Relaxed structures: SnBiSbSe4

In SnBiSbSe4, one Se atom in 16 (next to 3 Bi and 3 Sb) was replaced by Cl or As. All runs used one cell of 28 atoms, in which the atoms and the lattice relaxed.

SnBiSbSe4 (R3m), relaxed in rev-vdW-DF2 (VASP):
{"group": "R3m", "cell": {"a": 4.141, "c": 39.569}, "sites": [["Bi", "3a", 0, 0, 0.9996], ["Sb", "3a", 0, 0, 0.5707], ["Se", "3a", 0, 0, 0.1368], ["Se", "3a", 0, 0, 0.2856], ["Se", "3a", 0, 0, 0.708], ["Se", "3a", 0, 0, 0.8662], ["Sn", "3a", 0, 0, 0.4331]]}

SnBiSbSe4 (R3m), relaxed in r2SCAN+rVV10 (VASP):
{"group": "R3m", "cell": {"a": 4.106, "c": 40.137}, "sites": [["Bi", "3a", 0, 0, 0.9995], ["Sb", "3a", 0, 0, 0.572], ["Se", "3a", 0, 0, 0.1349], ["Se", "3a", 0, 0, 0.286], ["Se", "3a", 0, 0, 0.7069], ["Se", "3a", 0, 0, 0.8685], ["Sn", "3a", 0, 0, 0.4323]]}

SnBiSbSe4 (R3m), relaxed in LDA (CP2K):
{"group": "R3m", "cell": {"a": 4.078, "c": 38.401}, "sites": [["Bi", "3a", 0, 0, 0.9997], ["Sb", "3a", 0, 0, 0.4299], ["Se", "3a", 0, 0, 0.1353], ["Se", "3a", 0, 0, 0.2902], ["Se", "3a", 0, 0, 0.7144], ["Se", "3a", 0, 0, 0.8631], ["Sn", "3a", 0, 0, 0.5672]]}

Cl substituting for Se (next to 3 Bi and 3 Sb) in SnBiSbSe4 (R3m), 1 in 16, relaxed in rev-vdW-DF2 (VASP):
{"group": "R3m", "cell": {"a": 8.31, "c": 39.506}, "sites": [["Bi", "3a", 0, 0, 0.4991], ["Bi", "9b", 0.1686, 0.3372, 0.8341], ["Cl", "3a", 0, 0, 0.786], ["Sb", "3a", 0, 0, 0.0711], ["Sb", "9b", 0.0047, 0.5023, 0.0693], ["Se", "3a", 0, 0, 0.2077], ["Se", "3a", 0, 0, 0.3653], ["Se", "3a", 0, 0, 0.637], ["Se", "9b", 0.0006, 0.5003, 0.2082], ["Se", "9b", 0.0007, 0.5004, 0.7858], ["Se", "9b", 0.1667, 0.3334, 0.97], ["Se", "9b", 0.167, 0.334, 0.6995], ["Sn", "3a", 0, 0, 0.9329], ["Sn", "9b", 0.1675, 0.3351, 0.2668]]}

Cl substituting for Se (next to 3 Bi and 3 Sb) in SnBiSbSe4 (R3m), 1 in 16, relaxed in LDA (CP2K):
{"group": "R3m", "cell": {"a": 8.178, "c": 38.33}, "sites": [["Bi", "3a", 0, 0, 0.4997], ["Bi", "9b", 0.1683, 0.3366, 0.8349], ["Cl", "3a", 0, 0, 0.7855], ["Sb", "3a", 0, 0, 0.0704], ["Sb", "9b", 0.0042, 0.5021, 0.0687], ["Se", "3a", 0, 0, 0.2095], ["Se", "3a", 0, 0, 0.3636], ["Se", "3a", 0, 0, 0.6373], ["Se", "9b", 0.0007, 0.5003, 0.7858], ["Se", "9b", 0.001, 0.5005, 0.2101], ["Se", "9b", 0.1667, 0.3334, 0.9701], ["Se", "9b", 0.1673, 0.3346, 0.6977], ["Sn", "3a", 0, 0, 0.9324], ["Sn", "9b", 0.1678, 0.3356, 0.2665]]}

As substituting for Se (next to 3 Bi and 3 Sb) in SnBiSbSe4 (R3m), 1 in 16, relaxed in rev-vdW-DF2 (VASP):
{"group": "R3m", "cell": {"a": 8.261, "c": 39.1}, "sites": [["As", "3a", 0, 0, 0.7856], ["Bi", "3a", 0, 0, 0.5012], ["Bi", "9b", 0.0054, 0.5027, 0.4986], ["Sb", "3a", 0, 0, 0.0699], ["Sb", "9b", 0.1694, 0.3388, 0.4048], ["Se", "3a", 0, 0, 0.2099], ["Se", "3a", 0, 0, 0.3662], ["Se", "3a", 0, 0, 0.6359], ["Se", "9b", 0.0014, 0.5007, 0.3654], ["Se", "9b", 0.1669, 0.3338, 0.1191], ["Se", "9b", 0.1671, 0.3342, 0.5428], ["Se", "9b", 0.1671, 0.3343, 0.9701], ["Sn", "3a", 0, 0, 0.9332], ["Sn", "9b", 0.0029, 0.5015, 0.9319]]}

As substituting for Se (next to 3 Bi and 3 Sb) in SnBiSbSe4 (R3m), 1 in 16, relaxed in r2SCAN+rVV10 (VASP):
{"group": "R3m", "cell": {"a": 8.167, "c": 39.952}, "sites": [["As", "3a", 0, 0, 0.7864], ["Bi", "3a", 0, 0, 0.501], ["Bi", "9b", 0.0046, 0.5023, 0.4985], ["Sb", "3a", 0, 0, 0.0714], ["Sb", "9b", 0.1693, 0.3387, 0.4065], ["Se", "3a", 0, 0, 0.2091], ["Se", "3a", 0, 0, 0.369], ["Se", "3a", 0, 0, 0.6334], ["Se", "9b", 0.0013, 0.5006, 0.3681], ["Se", "9b", 0.167, 0.334, 0.9676], ["Se", "9b", 0.167, 0.3341, 0.1195], ["Se", "9b", 0.167, 0.3341, 0.5415], ["Sn", "3a", 0, 0, 0.9318], ["Sn", "9b", 0.0029, 0.5014, 0.9308]]}

As substituting for Se (next to 3 Bi and 3 Sb) in SnBiSbSe4 (R3m), 1 in 16, relaxed in LDA (CP2K):
{"group": "R3m", "cell": {"a": 8.131, "c": 38.006}, "sites": [["As", "3a", 0, 0, 0.2144], ["Bi", "3a", 0, 0, 0.4983], ["Bi", "9b", 0.1695, 0.3391, 0.8343], ["Sb", "3a", 0, 0, 0.9308], ["Sb", "9b", 0.0054, 0.5027, 0.9293], ["Se", "3a", 0, 0, 0.3636], ["Se", "3a", 0, 0, 0.6354], ["Se", "3a", 0, 0, 0.7885], ["Se", "9b", 0.0004, 0.5002, 0.2144], ["Se", "9b", 0.001, 0.5005, 0.3628], ["Se", "9b", 0.001, 0.5005, 0.7889], ["Se", "9b", 0.1675, 0.335, 0.9696], ["Sn", "3a", 0, 0, 0.0667], ["Sn", "9b", 0.1681, 0.3362, 0.4015]]}
